Relaxed structures: ZnSnO3

In ZnSnO3, one Zn atom in 8 was replaced by B, Cu or Ga. All runs used one cell of 40 atoms, in which the atoms and the lattice relaxed.

B substituting for Zn in ZnSnO3 (R-3), 1 in 8, relaxed in PBEsol (VASP):
{"group": "R3", "cell": {"a": 10.617, "c": 14.218}, "sites": [["B", "3a", 0, 0, 0.5754], ["O", "9b", 0.0038, 0.848, 0.2492], ["O", "9b", 0.0069, 0.8707, 0.5731], ["O", "9b", 0.01, 0.1615, 0.7628], ["O", "9b", 0.0105, 0.355, 0.2525], ["O", "9b", 0.0163, 0.674, 0.0899], ["O", "9b", 0.0223, 0.182, 0.0857], ["O", "9b", 0.1615, 0.4793, 0.0807], ["O", "9b", 0.167, 0.6926, 0.5884], ["Sn", "3a", 0, 0, 0.1514], ["Sn", "3a", 0, 0, 0.8516], ["Sn", "9b", 0.1603, 0.3353, 0.483], ["Sn", "9b", 0.167, 0.8308, 0.1831], ["Zn", "3a", 0, 0, 0.3623], ["Zn", "9b", 0.0011, 0.4977, 0.6345], ["Zn", "9b", 0.1675, 0.3383, 0.7033]]}

Cu substituting for Zn in ZnSnO3 (R-3), 1 in 8, spin-polarized, relaxed in PBEsol (VASP):
{"group": "R3", "cell": {"a": 10.626, "c": 14.026}, "sites": [["Cu", "3a", 0, 0, 0.6409], ["O", "9b", 0.0023, 0.3507, 0.2484], ["O", "9b", 0.0037, 0.8511, 0.249], ["O", "9b", 0.0146, 0.8313, 0.5822], ["O", "9b", 0.0175, 0.1811, 0.0846], ["O", "9b", 0.0176, 0.6813, 0.0843], ["O", "9b", 0.1522, 0.0035, 0.7504], ["O", "9b", 0.1632, 0.4819, 0.084], ["O", "9b", 0.1696, 0.684, 0.5818], ["Sn", "3a", 0, 0, 0.1492], ["Sn", "3a", 0, 0, 0.8511], ["Sn", "9b", 0.0006, 0.5007, 0.1488], ["Sn", "9b", 0.1667, 0.3339, 0.1847], ["Zn", "3a", 0, 0, 0.3653], ["Zn", "9b", 0.1666, 0.3334, 0.6975], ["Zn", "9b", 0.1667, 0.8329, 0.9689]]}

Ga substituting for Zn in ZnSnO3 (R-3), 1 in 8, relaxed in r2SCAN (VASP):
{"group": "R3", "cell": {"a": 10.649, "c": 14.062}, "sites": [["Ga", "3a", 0, 0, 0.6427], ["O", "9b", 0.0013, 0.3509, 0.2467], ["O", "9b", 0.0052, 0.851, 0.249], ["O", "9b", 0.0121, 0.8391, 0.582], ["O", "9b", 0.0175, 0.6803, 0.0862], ["O", "9b", 0.018, 0.1804, 0.0851], ["O", "9b", 0.1471, 0.0024, 0.7481], ["O", "9b", 0.1622, 0.4813, 0.0836], ["O", "9b", 0.1677, 0.6851, 0.5818], ["Sn", "3a", 0, 0, 0.1507], ["Sn", "3a", 0, 0, 0.8562], ["Sn", "9b", 0.1662, 0.334, 0.4808], ["Sn", "9b", 0.1664, 0.3341, 0.1842], ["Zn", "3a", 0, 0, 0.3661], ["Zn", "9b", 0.1674, 0.336, 0.969], ["Zn", "9b", 0.1689, 0.8311, 0.6981]]}
